Relaxed structures: K2ZrMoO6

In K2ZrMoO6, every Zr atom was replaced by Ti or Hf. Each began in the structure of K2ZrMoO6, and the atoms and the lattice relaxed within its symmetry.

K2ZrMoO6 (P4/mmm), unstable to distortion according to a learned potential, relaxed in PBEsol (VASP):
{"group": "P4/mmm", "cell": {"a": 4.028, "c": 8.115}, "sites": [["K", "2h", 0.5, 0.5, 0.2522], ["Mo", "1a", 0, 0, 0], ["O", "2e", 0, 0.5, 0.5], ["O", "2f", 0, 0.5, 0], ["O", "2g", 0, 0, 0.2284], ["Zr", "1b", 0, 0, 0.5]]}

K2TiMoO6 (P4/mmm), unstable to distortion according to a learned potential, relaxed in PBEsol (VASP):
{"group": "P4/mmm", "cell": {"a": 3.895, "c": 7.88}, "sites": [["K", "2h", 0.5, 0.5, 0.2601], ["Mo", "1a", 0, 0, 0], ["O", "2e", 0, 0.5, 0.5], ["O", "2f", 0, 0.5, 0], ["O", "2g", 0, 0, 0.2376], ["Ti", "1b", 0, 0, 0.5]]}

K2TiMoO6 (P4/mmm), unstable to distortion according to a learned potential, relaxed in PBE (SIESTA):
{"group": "P4/mmm", "cell": {"a": 3.937, "c": 7.982}, "sites": [["K", "2h", 0.5, 0.5, 0.2588], ["Mo", "1a", 0, 0, 0], ["O", "2e", 0, 0.5, 0.5], ["O", "2f", 0, 0.5, 0], ["O", "2g", 0, 0, 0.2371], ["Ti", "1b", 0, 0, 0.5]]}

K2HfMoO6 (P4/mmm), unstable to distortion according to a learned potential, relaxed in PBEsol (VASP):
{"group": "P4/mmm", "cell": {"a": 4.011, "c": 8.042}, "sites": [["Hf", "1b", 0, 0, 0.5], ["K", "2h", 0.5, 0.5, 0.2533], ["Mo", "1a", 0, 0, 0], ["O", "2e", 0, 0.5, 0.5], ["O", "2f", 0, 0.5, 0], ["O", "2g", 0, 0, 0.2309]]}

K2HfMoO6 (P4/mmm), unstable to distortion according to a learned potential, relaxed in PBE (SIESTA):
{"group": "P4/mmm", "cell": {"a": 4.056, "c": 8.154}, "sites": [["Hf", "1b", 0, 0, 0.5], ["K", "2h", 0.5, 0.5, 0.2513], ["Mo", "1a", 0, 0, 0], ["O", "2e", 0, 0.5, 0.5], ["O", "2f", 0, 0.5, 0], ["O", "2g", 0, 0, 0.2302]]}

K2TiMoO6 (P4/mmm), held on the lattice of K2ZrMoO6, relaxed in r2SCAN (VASP):
{"group": "P4/mmm", "cell": {"a": 4.04, "c": 8.144}, "sites": [["K", "2h", 0.5, 0.5, 0.259], ["Mo", "1a", 0, 0, 0], ["O", "2e", 0, 0.5, 0.5], ["O", "2f", 0, 0.5, 0], ["O", "2g", 0, 0, 0.2315], ["Ti", "1b", 0, 0, 0.5]]}

K2TiMoO6 (P4/mmm), held on the lattice of K2ZrMoO6, relaxed in PBEsol (VASP):
{"group": "P4/mmm", "cell": {"a": 4.028, "c": 8.114}, "sites": [["K", "2h", 0.5, 0.5, 0.2593], ["Mo", "1a", 0, 0, 0], ["O", "2e", 0, 0.5, 0.5], ["O", "2f", 0, 0.5, 0], ["O", "2g", 0, 0, 0.2327], ["Ti", "1b", 0, 0, 0.5]]}

K2TiMoO6 (P4/mmm), held on the lattice of K2ZrMoO6, relaxed in PBE (SIESTA):
{"group": "P4/mmm", "cell": {"a": 4.07, "c": 8.213}, "sites": [["K", "2h", 0.5, 0.5, 0.2579], ["Mo", "1a", 0, 0, 0], ["O", "2e", 0, 0.5, 0.5], ["O", "2f", 0, 0.5, 0], ["O", "2g", 0, 0, 0.2322], ["Ti", "1b", 0, 0, 0.5]]}
